Crystal record: InGaBi2 (Amm2)

This crystal was derived from InGaBi2 (I-42d) by rearranging the Ga and In atoms into a pattern of space group Amm2.

How was it computed?
Structure relaxed by PBEsol in the program GPAW. Also run on that structure: r2SCAN (VASP). Relaxed separately: the machine-learned potential MACE-MPA-0.

Computing times, on virtual CPUs of a shared AMD EPYC server
Method | k-points | One run
PBEsol (GPAW) | 6×6×5 | 8.6 min on 8 CPUs
r2SCAN (VASP) | 6×6×5 | not given
OFR2 (VASP) | 6×6×5 | not given
MACE-MPA-0 | n/a | under 1 s on 1 CPU
One run is the wall time to compute the 16-atom cell from scratch, at fixed geometry with those k-points, plus any analysis of its bands, orbitals and charges, which differs between methods.

The density of states is a broadened average over interpolated bands, and can be 20% or more from the value at the Fermi level itself.

Where are the atoms?
The crystal is orthorhombic (Amm2). Its primitive cell in fractional coordinates:
a, b, c = 7.979, 7.979, 9.222 Å; α, β, γ = 90°, 90°, 70.41°
Ga 0.0005 0.4979 0.25
Ga 0.4992 0.4992 0.0072
Ga 0.4979 0.0005 0.25
Ga 0.4992 0.4992 0.4928
In 0.4981 0.0019 0.75
In 0.0007 0.0007 0.4918
In 0.0019 0.4981 0.75
In 0.0007 0.0007 0.0082
Bi 0.3718 0.3718 0.25
Bi 0.8791 0.8791 0.75
Bi 0.8664 0.3839 0.4897
Bi 0.3839 0.8664 0.0103
Bi 0.8626 0.8626 0.25
Bi 0.3876 0.3876 0.75
Bi 0.8664 0.3839 0.0103
Bi 0.3839 0.8664 0.4897

What is known of its stability?
At 0 K, MACE-MPA-0 finds no imaginary vibration in a supercell of 64 atoms. In PBEsol another ordering, of space group Fdd2, lies 8 meV/atom lower.

What does the calculation predict?
Property | PBEsol | MACE-MPA-0 | r2SCAN
Formation energy (eV/atom) | 0.044 | 0.025 | n/a
Volume per atom (Å³) | 34.57 | 35.72 | n/a
Bulk modulus (GPa) | n/a | 34 | n/a
Density of states within 0.4 eV of E_F (states/eV per atom) | 0.14 | n/a | 0.10

It has no band gap in PBEsol.